Relaxed structures: Ca2PdH4

One point defect at a time was put into Ca2PdH4: Ca vacancy; Pd vacancy; Cu interstitial. The perfect cell has 35 atoms. Its lattice was held, and the atoms relaxed.

A neutral Ca vacancy in Ca2PdH4 (I4/mmm), 35-atom cell, relaxed in r2SCAN (VASP):
{"group": "I4", "cell": {"a": 7.931, "c": 13.827}, "sites": [["Ca", "2a", 0, 0, 0.452], ["Ca", "8c", 0.0977, 0.2978, 0.9569], ["Ca", "8c", 0.1188, 0.3023, 0.6446], ["H", "2a", 0, 0, 0.6794], ["H", "2a", 0, 0, 0.9175], ["H", "4b", 0, 0.5, 0.0516], ["H", "8c", 0.0903, 0.7986, 0.5489], ["H", "8c", 0.0959, 0.3002, 0.4201], ["H", "8c", 0.1041, 0.7956, 0.0433], ["H", "8c", 0.1105, 0.3433, 0.1838], ["Pd", "2a", 0, 0, 0.7988], ["Pd", "8c", 0.1038, 0.3278, 0.3021]]}

A neutral Ca vacancy in Ca2PdH4 (I4/mmm), 35-atom cell, relaxed in PBEsol (VASP):
{"group": "I4", "cell": {"a": 7.839, "c": 13.575}, "sites": [["Ca", "2a", 0, 0, 0.4477], ["Ca", "8c", 0.0988, 0.2981, 0.9536], ["Ca", "8c", 0.1199, 0.3018, 0.6468], ["H", "2a", 0, 0, 0.6762], ["H", "2a", 0, 0, 0.9199], ["H", "4b", 0, 0.5, 0.0517], ["H", "8c", 0.0896, 0.7987, 0.5485], ["H", "8c", 0.0984, 0.302, 0.4235], ["H", "8c", 0.1006, 0.8001, 0.0447], ["H", "8c", 0.1083, 0.3426, 0.1815], ["Pd", "2a", 0, 0, 0.7983], ["Pd", "8c", 0.1043, 0.3289, 0.3024]]}

A neutral Pd vacancy in Ca2PdH4 (I4/mmm), 35-atom cell, relaxed in r2SCAN (VASP):
{"group": "I4/m", "cell": {"a": 7.931, "c": 13.827}, "sites": [["Ca", "4e", 0, 0, 0.3465], ["Ca", "16i", 0.0972, 0.2955, 0.1518], ["H", "4d", 0, 0.5, 0.25], ["H", "4e", 0, 0, 0.1123], ["H", "16i", 0.0958, 0.3, 0.3805], ["H", "16i", 0.1022, 0.7973, 0.2517], ["Pd", "8h", 0.0887, 0.2977, 0.5]]}

A neutral Pd vacancy in Ca2PdH4 (I4/mmm), 35-atom cell, relaxed in PBEsol (VASP):
{"group": "I4/m", "cell": {"a": 7.839, "c": 13.575}, "sites": [["Ca", "4e", 0, 0, 0.3466], ["Ca", "16i", 0.0973, 0.2957, 0.1504], ["H", "4d", 0, 0.5, 0.25], ["H", "4e", 0, 0, 0.1143], ["H", "16i", 0.0948, 0.2993, 0.3777], ["H", "16i", 0.1026, 0.7964, 0.2514], ["Pd", "8h", 0.0869, 0.2963, 0.5]]}

A neutral Cu interstitial in Ca2PdH4 (I4/mmm), 35-atom cell, relaxed in r2SCAN (VASP):
36
Lattice="-3.5467 -7.0935 0 7.0935 -3.5467 0 -1.7734 5.3201 6.9136" pbc="T T T"
H -0.004 -3.645 1.453
H 3.598 -7.09 1.636
H -0.002 -7.035 1.637
H 3.493 -3.549 1.636
H 0.005 -0.045 1.636
Ca -1.834 -1.688 1.939
Ca 1.859 -1.713 1.938
Ca -1.853 -5.375 1.952
Ca 1.828 -5.401 1.95
Ca 5.322 -1.771 2.165
Cu 0.002 -3.532 3.053
H 0.009 -1.864 3.334
H 1.771 -7.06 3.421
H 3.546 -5.317 3.396
H -0.008 -5.209 3.375
H -1.671 -3.531 3.356
H 1.673 -3.549 3.352
H 3.516 -1.774 3.418
H -1.772 -0.03 3.419
H 1.774 -0.001 3.396
H 0.032 1.777 3.422
Ca -3.525 -3.539 4.78
Ca 3.524 -3.548 4.78
Ca 0.004 -0.023 4.779
Ca 3.542 0.021 4.781
H -1.771 1.796 5.079
H 1.826 -5.362 5.244
H -1.821 -1.732 5.244
H 1.811 -1.726 5.243
H 1.726 1.721 5.243
Ca -0.002 -3.555 5.599
Pd -1.774 1.766 6.717
Pd -1.834 -1.689 6.897
Pd 1.852 -1.711 6.897
Pd 1.688 1.708 6.897
Pd -1.706 5.245 6.898

A neutral Cu interstitial in Ca2PdH4 (I4/mmm), 35-atom cell, relaxed in PBEsol (VASP):
36
Lattice="-3.5059 -7.0118 0 7.0118 -3.5059 0 -1.753 5.2589 6.7874" pbc="T T T"
H 0 -3.664 1.42
H 3.558 -7.008 1.648
H -0.001 -6.949 1.648
H 3.448 -3.509 1.646
H 0.005 -0.046 1.646
Ca -1.83 -5.312 1.905
Ca 1.806 -5.337 1.906
Ca -1.813 -1.668 1.883
Ca 1.839 -1.693 1.884
Ca 5.261 -1.749 2.128
Cu 0.001 -3.481 3.009
H 3.509 -5.254 3.335
H -0.01 -5.153 3.326
H -1.665 -3.485 3.293
H 1.665 -3.504 3.295
H 0.009 -1.824 3.269
H 1.754 -0.002 3.335
H 1.754 -6.971 3.366
H 3.468 -1.749 3.361
H -1.754 -0.037 3.36
H 0.039 1.755 3.366
Ca -3.481 -3.496 4.707
Ca 3.483 -3.505 4.708
Ca 0.004 -0.025 4.705
Ca 3.5 0.023 4.711
H -1.75 1.787 4.922
H 1.808 -5.304 5.112
H -1.801 -1.708 5.113
H 1.792 -1.705 5.114
H 1.702 1.699 5.112
Ca -0.004 -3.517 5.517
Pd -1.749 1.746 6.571
Pd -1.816 -1.659 6.772
Pd 1.832 -1.687 6.773
Pd 1.659 1.681 6.771
Pd -1.679 5.18 6.773
